Relaxed structures: RhTeCl

Sheets with different numbers of (100) layers were taken from layered RhTeCl, stacked as in the bulk. Each sheet stands free in vacuum, and its atoms and in-plane lattice relaxed.

RhTeCl (C2/m), relaxed in r2SCAN+D3(BJ):
{"group": "C2/m", "cell": {"a": 13.015, "b": 3.667, "c": 6.663, "beta": 118.69}, "sites": [["Cl", "4i", 0.1315, 0, 0.4637], ["Rh", "4i", 0.2486, 0, 0.2532], ["Te", "4i", 0.1336, 0.5, 0.9653]]}

RhTeCl (C2/m), relaxed in rVV10:
{"group": "C2/m", "cell": {"a": 12.971, "b": 3.759, "c": 6.794, "beta": 120.12}, "sites": [["Cl", "4i", 0.1283, 0, 0.4586], ["Rh", "4i", 0.2487, 0, 0.2524], ["Te", "4i", 0.1296, 0.5, 0.9601]]}

A sheet of RhTeCl (C2/m), 1 layer, relaxed in r2SCAN+D3(BJ):
6
Lattice="6.5981 0 0 0 3.6548 0 0 0 15.7314" pbc="T T F"
Cl 4.39 0 6.485
Te 1.08 1.827 6.522
Rh 6.493 0 7.856
Rh 3.264 1.827 7.876
Te 2.079 0 9.209
Cl 5.367 1.827 9.247

A sheet of RhTeCl (C2/m), 1 layer, relaxed in rVV10:
6
Lattice="6.7014 0 0 0 3.728 0 0 0 15.7314" pbc="T T F"
Cl 4.454 0 6.466
Te 1.094 1.864 6.494
Rh 6.598 0 7.852
Rh 3.312 1.864 7.879
Te 2.114 0 9.237
Cl 5.456 1.864 9.265

A sheet of RhTeCl (C2/m), 2 layers, relaxed in r2SCAN+D3(BJ):
12
Lattice="6.6278 0 0 0 3.6596 0 0 0 21.3407" pbc="T T F"
Cl 4.432 0 6.405
Te 1.113 1.83 6.444
Rh 6.548 0 7.771
Rh 3.3 1.83 7.797
Te 2.108 0 9.118
Cl 5.419 1.83 9.143
Te 4.239 0 12.222
Cl 0.928 1.83 12.197
Rh 3.047 1.83 13.543
Rh 6.426 0 13.57
Cl 1.915 0 14.935
Te 5.233 1.83 14.897

A sheet of RhTeCl (C2/m), 2 layers, relaxed in rVV10:
12
Lattice="6.743 0 0 0 3.7404 0 0 0 21.3407" pbc="T T F"
Cl 4.488 0 6.436
Te 1.112 1.87 6.464
Rh 6.648 0 7.815
Rh 3.335 1.87 7.846
Te 2.131 0 9.191
Cl 5.499 1.87 9.206
Te 4.326 0 12.15
Cl 0.957 1.87 12.135
Rh 6.552 0 13.526
Rh 3.122 1.87 13.495
Cl 1.969 0 14.905
Te 5.345 1.87 14.877

A sheet of RhTeCl (C2/m), 3 layers, relaxed in r2SCAN+D3(BJ):
18
Lattice="6.6374 0 0 0 3.662 0 0 0 26.9499" pbc="T T F"
Cl 4.457 0 6.342
Te 1.132 1.831 6.38
Rh 6.576 0 7.705
Rh 3.321 1.831 7.731
Te 2.129 0 9.05
Cl 5.444 1.831 9.074
Te 4.271 0 12.141
Cl 0.95 1.831 12.113
Rh 6.458 0 13.491
Rh 3.075 1.831 13.459
Cl 1.947 0 14.837
Te 5.262 1.831 14.809
Cl 4.09 0 17.876
Te 0.767 1.831 17.899
Rh 6.212 0 19.219
Rh 2.957 1.831 19.245
Te 1.764 0 20.57
Cl 5.077 1.831 20.608

A sheet of RhTeCl (C2/m), 3 layers, relaxed in rVV10:
18
Lattice="6.7596 0 0 0 3.7461 0 0 0 26.9499" pbc="T T F"
Cl 4.502 0 6.426
Te 1.117 1.873 6.453
Rh 6.669 0 7.801
Rh 3.344 1.873 7.831
Te 2.139 0 9.173
Cl 5.514 1.873 9.185
Te 4.346 0 12.116
Cl 0.964 1.873 12.097
Rh 6.572 0 13.492
Rh 3.137 1.873 13.458
Te 5.363 1.873 14.834
Cl 1.985 0 14.853
Cl 4.195 0 17.765
Te 0.81 1.873 17.777
Rh 6.365 0 19.119
Rh 3.04 1.873 19.149
Te 1.833 0 20.497
Cl 5.207 1.873 20.524
